Relaxed structures: InGaNAs

Biaxial strain was applied to InGaNAs in the (11-20) plane. Positive strain is tensile. Indices refer to the conventional cell of the ordered crystal (R3m). The atoms and the rest of the lattice relaxed, so that the only stress is the imposed one.

InGaNAs (R3m), -1% biaxial strain in the (11-20) plane, relaxed in LDA (VASP):
{"group": "Cm", "cell": {"a": 6.155, "b": 3.63, "c": 6.777, "beta": 107.62}, "sites": [["As", "2a", 0.4846, 0.5, 0.9642], ["Ga", "2a", 0.363, 0.5, 0.5847], ["In", "2a", 0.3955, 0, 0.185], ["N", "2a", 0.007, 0.5, 0.5162]]}

InGaNAs (R3m), +1% biaxial strain in the (11-20) plane, relaxed in LDA (VASP):
{"group": "Cm", "cell": {"a": 6.28, "b": 3.543, "c": 6.914, "beta": 107.62}, "sites": [["As", "2a", 0.009, 0, 0.0361], ["Ga", "2a", 0.1388, 0, 0.4151], ["In", "2a", 0.1057, 0.5, 0.8133], ["N", "2a", 0.4965, 0, 0.4856]]}

InGaNAs (R3m), +2% biaxial strain in the (11-20) plane, relaxed in LDA (VASP):
{"group": "Cm", "cell": {"a": 6.342, "b": 3.493, "c": 6.983, "beta": 107.62}, "sites": [["As", "2a", 0.0068, 0, 0.0365], ["Ga", "2a", 0.1385, 0, 0.4153], ["In", "2a", 0.1074, 0.5, 0.812], ["N", "2a", 0.4974, 0, 0.4862]]}

InGaNAs (R3m), +2% biaxial strain in the (11-20) plane, other dimensions held, relaxed in LDA (VASP):
{"group": "Cm", "cell": {"a": 6.342, "b": 3.59, "c": 6.983, "beta": 107.62}, "sites": [["As", "2a", 0.009, 0, 0.0334], ["Ga", "2a", 0.1379, 0, 0.4153], ["In", "2a", 0.1062, 0.5, 0.8139], ["N", "2a", 0.4969, 0, 0.4874]]}
